Relaxed structures: NbNiPt

Biaxial strain was applied to NbNiPt in the (001) plane. Positive strain is tensile. Indices refer to the conventional cell of the ordered crystal (C2/c). The atoms and the rest of the lattice relaxed, so that the only stress is the imposed one.

NbNiPt (C2/c), relaxed in r2SCAN:
{"group": "C2/c", "cell": {"a": 4.717, "b": 8.185, "c": 4.767, "beta": 109.9}, "sites": [["Nb", "4e", 0, 0.2467, 0.75], ["Ni", "4e", 0, 0.0794, 0.25], ["Pt", "4e", 0, 0.4155, 0.25]]}

NbNiPt (C2/c), relaxed in HSEsol:
{"group": "C2/c", "cell": {"a": 4.669, "b": 8.087, "c": 4.721, "beta": 110.16}, "sites": [["Nb", "4e", 0, 0.2455, 0.75], ["Ni", "4e", 0, 0.0812, 0.25], ["Pt", "4e", 0, 0.4163, 0.25]]}

NbNiPt (C2/c), +1.5% biaxial strain in the (001) plane, relaxed in r2SCAN:
{"group": "C2/c", "cell": {"a": 4.788, "b": 8.308, "c": 4.727, "beta": 110.29}, "sites": [["Nb", "4e", 0, 0.247, 0.75], ["Ni", "4e", 0, 0.0788, 0.25], ["Pt", "4e", 0, 0.4144, 0.25]]}

NbNiPt (C2/c), +1.5% biaxial strain in the (001) plane, relaxed in PBEsol:
{"group": "C2/c", "cell": {"a": 4.765, "b": 8.255, "c": 4.703, "beta": 110.34}, "sites": [["Nb", "4e", 0, 0.2463, 0.75], ["Ni", "4e", 0, 0.0797, 0.25], ["Pt", "4e", 0, 0.4149, 0.25]]}

NbNiPt (C2/c), +1.5% biaxial strain in the (001) plane, relaxed in HSEsol:
{"group": "C2/c", "cell": {"a": 4.739, "b": 8.209, "c": 4.681, "beta": 110.47}, "sites": [["Nb", "4e", 0, 0.246, 0.75], ["Ni", "4e", 0, 0.0808, 0.25], ["Pt", "4e", 0, 0.4152, 0.25]]}

NbNiPt (C2/c), +3% biaxial strain in the (001) plane, relaxed in r2SCAN:
{"group": "C2/c", "cell": {"a": 4.858, "b": 8.431, "c": 4.687, "beta": 110.66}, "sites": [["Nb", "4e", 0, 0.2472, 0.75], ["Ni", "4e", 0, 0.0782, 0.25], ["Pt", "4e", 0, 0.4132, 0.25]]}

NbNiPt (C2/c), +3% biaxial strain in the (001) plane, relaxed in PBEsol:
{"group": "C2/c", "cell": {"a": 4.836, "b": 8.377, "c": 4.665, "beta": 110.73}, "sites": [["Nb", "4e", 0, 0.2464, 0.75], ["Ni", "4e", 0, 0.0791, 0.25], ["Pt", "4e", 0, 0.4137, 0.25]]}

NbNiPt (C2/c), +3% biaxial strain in the (001) plane, relaxed in HSEsol:
{"group": "C2/c", "cell": {"a": 4.809, "b": 8.33, "c": 4.639, "beta": 110.76}, "sites": [["Nb", "4e", 0, 0.2464, 0.75], ["Ni", "4e", 0, 0.0806, 0.25], ["Pt", "4e", 0, 0.4139, 0.25]]}

NbNiPt (C2/c), +4.5% biaxial strain in the (001) plane, relaxed in r2SCAN:
{"group": "C2/c", "cell": {"a": 4.929, "b": 8.553, "c": 4.647, "beta": 111.02}, "sites": [["Nb", "4e", 0, 0.2471, 0.75], ["Ni", "4e", 0, 0.0777, 0.25], ["Pt", "4e", 0, 0.4118, 0.25]]}

NbNiPt (C2/c), +4.5% biaxial strain in the (001) plane, relaxed in PBEsol:
{"group": "C2/c", "cell": {"a": 4.906, "b": 8.499, "c": 4.626, "beta": 111.08}, "sites": [["Nb", "4e", 0, 0.2462, 0.75], ["Ni", "4e", 0, 0.0786, 0.25], ["Pt", "4e", 0, 0.4125, 0.25]]}

NbNiPt (C2/c), +4.5% biaxial strain in the (001) plane, relaxed in HSEsol:
{"group": "C2/c", "cell": {"a": 4.879, "b": 8.452, "c": 4.6, "beta": 111.04}, "sites": [["Nb", "4e", 0, 0.2465, 0.75], ["Ni", "4e", 0, 0.0804, 0.25], ["Pt", "4e", 0, 0.4125, 0.25]]}

NbNiPt (C2/c), +4.5% biaxial strain in the (001) plane, relaxed in HSE06:
{"group": "C2/c", "cell": {"a": 4.911, "b": 8.526, "c": 4.631, "beta": 110.85}, "sites": [["Nb", "4e", 0, 0.2477, 0.75], ["Ni", "4e", 0, 0.0806, 0.25], ["Pt", "4e", 0, 0.4119, 0.25]]}

NbNiPt (C2/c), +4.5% biaxial strain in the (001) plane, other dimensions held, relaxed in r2SCAN:
{"group": "C2/c", "cell": {"a": 4.929, "b": 8.553, "c": 4.793, "beta": 110.72}, "sites": [["Nb", "4e", 0, 0.2495, 0.75], ["Ni", "4e", 0, 0.0784, 0.25], ["Pt", "4e", 0, 0.4123, 0.25]]}

NbNiPt (C2/c), +4.5% biaxial strain in the (001) plane, other dimensions held, relaxed in PBEsol:
{"group": "C2/c", "cell": {"a": 4.906, "b": 8.499, "c": 4.767, "beta": 110.76}, "sites": [["Nb", "4e", 0, 0.2485, 0.75], ["Ni", "4e", 0, 0.0794, 0.25], ["Pt", "4e", 0, 0.4129, 0.25]]}

NbNiPt (C2/c), +4.5% biaxial strain in the (001) plane, other dimensions held, relaxed in HSEsol:
{"group": "C2/c", "cell": {"a": 4.879, "b": 8.452, "c": 4.747, "beta": 110.98}, "sites": [["Nb", "4e", 0, 0.2485, 0.75], ["Ni", "4e", 0, 0.0812, 0.25], ["Pt", "4e", 0, 0.4133, 0.25]]}
